HgZnS2 (P63mc)

The starting structure is that of ZnS (P6_3mc), with half of the Zn replaced by Hg in one ordered arrangement.

VASP relaxed the cell in PBE, with PBE PAW potentials (S, Zn, Hg), a 450 eV cutoff, Gaussian smearing of 0.02 eV. That geometry also served for the hybrid PBE0 (PySCF) and TASK (GPAW). A copy was also relaxed with the machine-learned potential MACE-MPA-0+D3(BJ).

Computing times, on virtual CPUs of a shared server
Method | k-points | One run
PBE (VASP) | 7×7×2 | not given
TASK (GPAW) | 7×7×2 | 2.3 min on 2 CPUs
PBE0 (PySCF) | 4×4×1 | not given
MACE-MPA-0+D3(BJ) | n/a | under 1 s on 1 CPU
One run is the wall time to compute the 8-atom cell from scratch, at fixed geometry with those k-points, plus any analysis of its bands, orbitals and charges, which differs between methods.

Spin-orbit coupling is left out of the properties listed below, though the crystal holds Hg. The formation energy's elemental references include the S8 molecule.

The crystal is hexagonal, P63mc (No. 186), with a = 4.028 Å, c = 13.328 Å. Its sites are S 2b (1/3, 2/3, 0.4466), 2a (0, 0, 0.1747); Zn 2a (0, 0, 0.4990); Hg 2b (1/3, 2/3, 0.2547). Zn has 4 S at 2.34 to 2.43 Å; Hg has 4 S at 2.56 Å.

Band gap (eV): PBE gives 0.37, PBE0 gives 1.83, TASK gives 1.55
Formation energy (eV/atom): PBE gives −0.425, MACE-MPA-0+D3(BJ) gives −0.505
Volume per atom (Å³): PBE gives 23.41, MACE-MPA-0+D3(BJ) gives 22.57
Bulk modulus (GPa): PBE gives 58, MACE-MPA-0+D3(BJ) gives 67
Harmonic-mean electron mass (m_e): PBE gives 0.059, TASK gives 0.163
Harmonic-mean hole mass (m_e): PBE gives 0.16, TASK gives 0.42

In PBE the gap is direct; the valence edge is mainly S p; the conduction edge is mainly S s, Hg s and Zn s. In GPAW, PBE gives a formation energy of −0.466 eV/atom. The force field Stillinger-Weber disagrees on the bulk modulus, giving 87 GPa.

At 0 K, PBE finds no imaginary vibration at the zone centre.